Relaxed structures: CdCN2

Shear strain was applied to CdCN2 between [11-20] and [0001]. The strain is the decrease of the right angle between them, in hundredths of a radian. Only the atoms relaxed in the strained cells.

CdCN2 (R-3m), relaxed in HSE06 (VASP):
{"group": "R-3m", "cell": {"a": 3.578, "c": 14.528}, "sites": [["C", "3b", 0, 0, 0.5], ["Cd", "3a", 0, 0, 0], ["N", "6c", 0, 0, 0.4156]]}

CdCN2 (R-3m), relaxed in LDA (SIESTA):
{"group": "R-3m", "cell": {"a": 3.463, "c": 14.548}, "sites": [["C", "3b", 0, 0, 0.5], ["Cd", "3a", 0, 0, 0], ["N", "6c", 0, 0, 0.4141]]}

CdCN2 (R-3m), +1.2% shear strain between [11-20] and [0001], relaxed in HSE06 (VASP):
{"group": "P-1", "cell": {"a": 3.578, "b": 3.578, "c": 5.245, "alpha": 89.68, "beta": 70.4, "gamma": 60.0}, "sites": [["C", "1g", 0, 0.5, 0.5], ["Cd", "1a", 0, 0, 0], ["N", "2i", 0.172, 0.4123, 0.247]]}

CdCN2 (R-3m), +1.2% shear strain between [11-20] and [0001], relaxed in PBEsol (VASP):
{"group": "P-1", "cell": {"a": 3.535, "b": 3.535, "c": 5.237, "alpha": 70.61, "beta": 89.68, "gamma": 60.0}, "sites": [["C", "1f", 0.5, 0, 0.5], ["Cd", "1a", 0, 0, 0], ["N", "2i", 0.4114, 0.1736, 0.245]]}

CdCN2 (R-3m), +1.2% shear strain between [11-20] and [0001], relaxed in r2SCAN (VASP):
{"group": "P-1", "cell": {"a": 3.556, "b": 3.556, "c": 5.257, "alpha": 89.68, "beta": 70.57, "gamma": 60.0}, "sites": [["C", "1g", 0, 0.5, 0.5], ["Cd", "1a", 0, 0, 0], ["N", "2i", 0.1725, 0.4119, 0.247]]}

CdCN2 (R-3m), +1.2% shear strain between [11-20] and [0001], relaxed in LDA (SIESTA):
{"group": "P-1", "cell": {"a": 3.463, "b": 3.463, "c": 5.226, "alpha": 89.68, "beta": 70.99, "gamma": 60.0}, "sites": [["C", "1g", 0, 0.5, 0.5], ["Cd", "1a", 0, 0, 0], ["N", "2i", 0.1761, 0.4097, 0.2423]]}

CdCN2 (R-3m), +2.4% shear strain between [11-20] and [0001], relaxed in HSE06 (VASP):
{"group": "P-1", "cell": {"a": 3.578, "b": 3.578, "c": 5.226, "alpha": 89.36, "beta": 70.66, "gamma": 60.0}, "sites": [["C", "1g", 0, 0.5, 0.5], ["Cd", "1a", 0, 0, 0], ["N", "2i", 0.1751, 0.4091, 0.2471]]}

CdCN2 (R-3m), +2.4% shear strain between [11-20] and [0001], relaxed in PBEsol (VASP):
{"group": "P-1", "cell": {"a": 3.535, "b": 3.535, "c": 5.218, "alpha": 70.87, "beta": 89.36, "gamma": 60.0}, "sites": [["C", "1f", 0.5, 0, 0.5], ["Cd", "1a", 0, 0, 0], ["N", "2i", 0.4079, 0.1769, 0.2452]]}

CdCN2 (R-3m), +2.4% shear strain between [11-20] and [0001], relaxed in r2SCAN (VASP):
{"group": "P-1", "cell": {"a": 3.556, "b": 3.556, "c": 5.238, "alpha": 89.36, "beta": 70.83, "gamma": 60.0}, "sites": [["C", "1g", 0, 0.5, 0.5], ["Cd", "1a", 0, 0, 0], ["N", "2i", 0.1761, 0.408, 0.2471]]}

CdCN2 (R-3m), +2.4% shear strain between [11-20] and [0001], relaxed in LDA (SIESTA):
{"group": "P-1", "cell": {"a": 3.463, "b": 3.463, "c": 5.207, "alpha": 89.36, "beta": 71.25, "gamma": 60.0}, "sites": [["C", "1g", 0, 0.5, 0.5], ["Cd", "1a", 0, 0, 0], ["N", "2i", 0.1802, 0.4054, 0.2425]]}

CdCN2 (R-3m), +3.6% shear strain between [11-20] and [0001], relaxed in HSE06 (VASP):
{"group": "P-1", "cell": {"a": 3.578, "b": 3.578, "c": 5.206, "alpha": 89.04, "beta": 70.92, "gamma": 60.01}, "sites": [["C", "1g", 0, 0.5, 0.5], ["Cd", "1a", 0, 0, 0], ["N", "2i", 0.1781, 0.4059, 0.2473]]}

CdCN2 (R-3m), +3.6% shear strain between [11-20] and [0001], relaxed in PBEsol (VASP):
{"group": "P-1", "cell": {"a": 3.535, "b": 3.535, "c": 5.199, "alpha": 71.14, "beta": 89.04, "gamma": 60.01}, "sites": [["C", "1f", 0.5, 0, 0.5], ["Cd", "1a", 0, 0, 0], ["N", "2i", 0.4043, 0.1803, 0.2454]]}

CdCN2 (R-3m), +3.6% shear strain between [11-20] and [0001], relaxed in r2SCAN (VASP):
{"group": "P-1", "cell": {"a": 3.556, "b": 3.556, "c": 5.219, "alpha": 89.04, "beta": 71.09, "gamma": 60.01}, "sites": [["C", "1g", 0, 0.5, 0.5], ["Cd", "1a", 0, 0, 0], ["N", "2i", 0.1795, 0.4045, 0.2474]]}

CdCN2 (R-3m), +3.6% shear strain between [11-20] and [0001], relaxed in LDA (SIESTA):
{"group": "P-1", "cell": {"a": 3.464, "b": 3.464, "c": 5.188, "alpha": 89.04, "beta": 71.52, "gamma": 60.01}, "sites": [["C", "1g", 0, 0.5, 0.5], ["Cd", "1a", 0, 0, 0], ["N", "2i", 0.1841, 0.4011, 0.2427]]}
